MgCdSnSeS2 (Cm)

This crystal was built from MgCdSnS3 (P3m1; itself made from CdS by substitution) by replacing 33.3% of the S by Se in an ordered pattern.

Method
HSE06: hybrid DFT (our DFT code), gave the structure
r2SCAN: meta-GGA DFT (our DFT code), relaxed for itself
PET-OMat-S: machine-learned potential, relaxed for itself

Computing times, on virtual CPUs of a shared AMD EPYC server
Method | k-points | One run
HSE06 (our DFT code) | 6×6×6 | 2.2 min on 12 CPUs
r2SCAN (our DFT code) | 6×6×6 | 4.2 min on 1 CPU
mBEEF (VASP) | 6×6×6 | not given
r2SCAN+D3(BJ)-ATM (our DFT code) | 6×6×6 | 2 min on 2 CPUs
PET-OMat-S | n/a | under 1 s on 1 CPU
One run is the wall time to compute the 12-atom cell from scratch, at fixed geometry with those k-points, plus any analysis of its bands, orbitals and charges, which differs between methods.

The formation energy's elemental references include the S8 molecule.

Structure
The crystal is monoclinic, Cm (No. 8), with a = 20.651 Å, b = 3.934 Å, c = 6.832 Å, β = 109.3°. Its sites are Mg 2a (0.6598, 0, 0.973), 2a (0.1636, 0, 0.513); S 2a (0.5870, 0, 0.262), 2a (0.0880, 0, 0.753), 2a (0.7364, 0, 0.736), 2a (0.9213, 0, 0.256); Se 2a (0.2352, 0, 0.235), 2a (0.4293, 0, 0.762); Cd 2a (0.0102, 0, 0.021), 2a (0.5049, 0, 0.494); Sn 2a (0.8326, 0, 0.497), 2a (0.3317, 0, 0.999).

Stability
At 0 K, PBEsol in our DFT code finds no imaginary vibration at the zone centre. Its HSE06 energy of mixing from MgCdSnS3 and MgCdSnSe3 in the P3m1 structure is +6 meV/atom.

Properties
Band gap (eV): HSE06 gives 0.97, r2SCAN gives 0.70
Formation energy (eV/atom): HSE06 gives −0.802, r2SCAN gives −0.871, PET-OMat-S gives −0.725
Volume per atom (Å³): HSE06 gives 21.83, r2SCAN gives 21.87, PET-OMat-S gives 22.32
Bulk modulus (GPa): PET-OMat-S gives 55
Harmonic-mean hole mass (m_e): r2SCAN gives 0.51

In HSE06 the gap is indirect. PBEsol in our DFT code disagrees on the band gap, giving 0.31 eV. Local-orbital LDA in the program GPAW disagrees on the band gap, giving 0.33 eV.